Relaxed structures: CsIO3

Films of CsIO3 were cut with (100) or (110) faces. Each has the bulk's composition, and bare surfaces. The in-plane lattice was held at the bulk's, and all atoms relaxed.

CsIO3 (Pmn21), relaxed in HSE06:
{"group": "Pmn2_1", "cell": {"a": 6.709, "b": 4.722, "c": 6.732}, "sites": [["Cs", "2a", 0, 0.0039, 0.9959], ["I", "2a", 0, 0.5235, 0.48], ["O", "2a", 0, 0.9008, 0.5176], ["O", "4b", 0.2066, 0.4877, 0.3115]]}

CsIO3 (Pmn21), relaxed in PBEsol:
{"group": "Pmn2_1", "cell": {"a": 6.536, "b": 4.593, "c": 6.549}, "sites": [["Cs", "2a", 0, 0.0032, 0.001], ["I", "2a", 0, 0.5232, 0.4835], ["O", "2a", 0, 0.9181, 0.5205], ["O", "4b", 0.2145, 0.4896, 0.3057]]}

CsIO3 (Pmn21), relaxed in r2SCAN:
{"group": "Pmn2_1", "cell": {"a": 6.643, "b": 4.676, "c": 6.635}, "sites": [["Cs", "2a", 0, 0.0041, 0.9992], ["I", "2a", 0, 0.522, 0.4821], ["O", "2a", 0, 0.9066, 0.5176], ["O", "4b", 0.2095, 0.4864, 0.3087]]}

The (100) surface of CsIO3 (Pmn21), 13.1 Å film, relaxed in HSE06:
20
Lattice="4.7204 0 0 0 6.7333 0 0 0 25.6068" pbc="T T F"
O 2.426 1.702 6.718
Cs 0.081 6.669 7.717
I 2.529 3.107 7.815
O 4.293 3.467 7.812
O 2.328 2.292 9.403
O 2.452 5.649 9.586
O 0.48 0.183 11.054
I 2.265 6.672 11.055
Cs 4.715 3.415 11.204
O 2.419 5.443 12.361
O 2.301 2.077 13.246
Cs 0.005 0.049 14.403
I 2.456 3.306 14.552
O 4.24 3.55 14.553
O 2.269 2.282 16.021
O 2.392 5.659 16.204
O 0.428 0.101 17.795
I 2.192 6.473 17.792
Cs 4.64 3.303 17.89
O 2.294 5.069 18.889

The (100) surface of CsIO3 (Pmn21), 13.1 Å film, relaxed in PBEsol:
20
Lattice="4.5932 0 0 0 6.5486 0 0 0 25.6068" pbc="T T F"
O 2.334 1.716 6.751
Cs 0.065 6.548 7.848
I 2.45 3.068 7.94
O 4.25 3.414 7.941
O 2.276 2.126 9.496
O 2.371 5.398 9.663
O 0.386 0.178 11.112
I 2.202 6.489 11.123
Cs 4.591 3.34 11.232
O 2.34 5.265 12.476
O 2.253 1.991 13.131
Cs 0.002 0.065 14.375
I 2.391 3.215 14.484
O 4.207 3.453 14.494
O 2.222 2.124 15.943
O 2.317 5.4 16.111
O 0.343 0.139 17.666
I 2.143 6.343 17.666
Cs 4.528 3.273 17.759
O 2.259 4.99 18.856

The (100) surface of CsIO3 (Pmn21), 13.1 Å film, relaxed in r2SCAN:
20
Lattice="4.6765 0 0 0 6.6338 0 0 0 25.6068" pbc="T T F"
O 2.398 1.72 6.684
I 2.503 3.092 7.837
Cs 0.08 6.616 7.804
O 4.288 3.423 7.872
O 2.287 2.198 9.398
O 2.435 5.497 9.655
O 0.449 0.169 11.09
I 2.249 6.573 11.104
Cs 4.668 3.38 11.193
O 2.398 5.362 12.445
O 2.278 2.045 13.161
Cs 0.009 0.063 14.414
I 2.427 3.256 14.503
O 4.227 3.486 14.517
O 2.241 2.18 15.952
O 2.389 5.515 16.209
O 0.388 0.106 17.735
Cs 4.596 3.3 17.803
I 2.173 6.408 17.77
O 2.279 5.037 18.923

The (110) surface of CsIO3 (Pmn21), 15.0 Å film, relaxed in HSE06:
40
Lattice="8.2009 0 0 0 6.7333 0 0 0 27.8412" pbc="T T F"
O 2.518 2.211 6.4
Cs 5.402 3.103 7.18
I 1.379 3.284 7.259
O 5.576 6.722 7.594
O 0.213 2.132 7.989
O 7.85 5.266 8.302
O 2.401 3.749 8.666
I 6.7 6.479 8.965
Cs 2.685 0.07 9.082
O 5.69 5.434 10.03
O 5.112 2.15 10.124
Cs 8.124 3.33 11.029
I 4.107 3.275 11.11
O 0.249 0.124 11.392
O 2.864 2.132 11.733
O 2.514 5.49 12.201
O 5.143 3.458 12.57
I 1.266 6.609 12.855
Cs 5.44 6.721 12.967
O 0.233 5.462 13.781
O 7.865 2.096 14.06
Cs 2.658 3.354 14.874
I 6.833 3.242 14.987
O 2.956 0.092 15.271
O 5.584 2.124 15.64
O 5.234 5.498 16.108
O 7.849 3.49 16.449
I 3.991 6.642 16.731
Cs 8.175 6.697 16.812
O 2.986 5.517 17.717
O 2.408 2.068 17.811
Cs 5.413 3.437 18.759
I 1.398 3.112 18.876
O 5.697 0.382 19.175
O 0.248 1.899 19.539
O 7.886 5.499 19.853
O 2.522 3.355 20.247
I 6.719 6.651 20.583
Cs 2.696 6.469 20.661
O 5.58 5.578 21.442

The (110) surface of CsIO3 (Pmn21), 15.0 Å film, relaxed in PBEsol:
40
Lattice="7.9885 0 0 0 6.5486 0 0 0 27.8412" pbc="T T F"
O 2.425 2.124 6.539
Cs 5.235 3.1 7.339
I 1.302 3.205 7.452
O 5.418 0.035 7.685
O 0.105 2.034 8.17
O 7.73 5.149 8.416
O 2.371 3.597 8.887
I 6.529 6.351 9.096
Cs 2.613 0.087 9.196
O 5.492 5.23 10.11
O 5.023 2.035 10.21
Cs 7.912 3.278 11.118
I 3.999 3.194 11.188
O 0.191 0.136 11.4
O 2.755 2.021 11.843
O 2.479 5.296 12.201
O 5.052 3.385 12.67
I 1.231 6.446 12.883
Cs 5.295 0.015 12.983
O 0.18 5.27 13.811
O 7.708 1.996 14.03
Cs 2.594 3.289 14.858
I 6.657 3.171 14.958
O 2.837 0.111 15.171
O 5.41 2.021 15.64
O 5.133 5.295 15.998
O 7.698 3.411 16.441
Cs 7.965 0.004 16.724
I 3.89 6.468 16.653
O 2.865 5.309 17.631
O 2.397 1.955 17.731
Cs 5.276 3.362 18.646
I 1.359 3.077 18.746
O 5.518 0.322 18.954
O 0.159 1.874 19.425
O 7.783 5.309 19.671
O 2.471 3.309 20.156
I 6.586 6.48 20.389
Cs 2.653 6.375 20.502
O 5.464 5.398 21.302

The (110) surface of CsIO3 (Pmn21), 15.0 Å film, relaxed in r2SCAN:
40
Lattice="8.1237 0 0 0 6.6338 0 0 0 27.8412" pbc="T T F"
O 2.488 2.116 6.453
Cs 5.352 3.14 7.254
I 1.362 3.222 7.309
O 5.527 0.007 7.615
O 0.157 2.088 8.036
O 7.831 5.222 8.36
O 2.394 3.646 8.742
I 6.641 6.424 9.013
Cs 2.654 0.075 9.13
O 5.621 5.331 10.049
O 5.083 2.085 10.161
I 4.065 3.228 11.136
Cs 8.051 3.314 11.056
O 0.221 0.125 11.399
O 2.823 2.069 11.773
O 2.497 5.386 12.206
O 5.106 3.415 12.608
I 1.252 6.525 12.871
Cs 5.386 0.008 12.971
O 0.214 5.365 13.803
O 7.808 2.048 14.038
Cs 2.636 3.325 14.87
I 6.77 3.208 14.97
O 2.916 0.098 15.233
O 5.525 2.07 15.635
O 5.199 5.386 16.068
O 7.801 3.442 16.442
I 3.957 6.545 16.705
Cs 8.095 6.631 16.786
O 2.939 5.402 17.681
O 2.401 2.014 17.793
Cs 5.368 3.392 18.711
I 1.381 3.107 18.828
O 5.628 0.329 19.099
O 0.191 1.905 19.481
O 7.865 5.404 19.805
O 2.495 3.324 20.226
I 6.659 6.539 20.532
Cs 2.67 6.457 20.587
O 5.534 5.433 21.388
